TaTiHf4Si4 (P4/m)

TaTiHf4Si4 was derived from TiNb2Si2 (P4/mbm) by replacing 50% of the Ti by Ta in an ordered pattern, then replacing Nb by Hf.

Method
r2SCAN: meta-GGA DFT (our DFT code), gave the structure
HSE06: hybrid DFT (our DFT code), relaxed for itself
PBEsol: plane-wave DFT (our DFT code), relaxed for itself

Computing times, on virtual CPUs of a shared AMD EPYC server
Method | k-points | One run
r2SCAN (our DFT code) | 5×5×10 | 58 s on 1 CPU
r2SCAN (VASP) | 5×5×10 | not given
PBEsol (our DFT code) | 5×5×10 | 40 s on 1 CPU
SCAN+rVV10 (VASP) | 5×5×10 | not given
r2SCAN+D3(BJ) (our DFT code) | 5×5×10 | 32 s on 1 CPU
HSE03 (our DFT code) | 5×5×10 | 45 s on 8 CPUs
HSE06 (our DFT code) | 5×5×10 | 46 s on 8 CPUs
One run is the wall time to compute the 10-atom cell from scratch, at fixed geometry with those k-points, plus any analysis of its bands, orbitals and charges, which differs between methods.

HSE06 tends to make a metal's bands too wide and its moments too large, so a GGA is often nearer to measurement. The density of states is a broadened average over interpolated bands, and can be 20% or more from the value at the Fermi level itself.

Structure
The crystal is tetragonal (P4/m). Its primitive cell in extended XYZ format, in Å:
10
Lattice="-6.7964 0 0 0 -6.7964 0 0 0 3.7022" pbc="T T T"
Si -2.556 -5.929 0
Si -4.24 -0.868 0
Si -0.868 -2.556 0
Si -5.929 -4.24 0
Ta 0 0 0
Ti -3.398 -3.398 0
Hf -1.171 -4.6 1.851
Hf -5.625 -2.197 1.851
Hf -2.197 -1.171 1.851
Hf -4.6 -5.625 1.851

Properties
Formation energy (eV/atom): r2SCAN gives −0.839, HSE06 gives −0.865, PBEsol gives −0.856
Volume per atom (Å³): r2SCAN gives 17.10, HSE06 gives 17.13, PBEsol gives 16.79
Bulk modulus (GPa): PBEsol gives 164
Density of states within 0.4 eV of E_F (states/eV per atom): r2SCAN gives 0.57, HSE06 gives 0.46, PBEsol gives 0.62
Shear modulus (GPa): PBEsol gives 113
Debye temperature from elasticity (K): PBEsol gives 423

It has no band gap in r2SCAN, and the states at the Fermi level are mainly Hf d and Ti d. It has none in HSE03 or HSE06 either.

Stability
At 0 K, r2SCAN finds no imaginary vibration at the zone centre.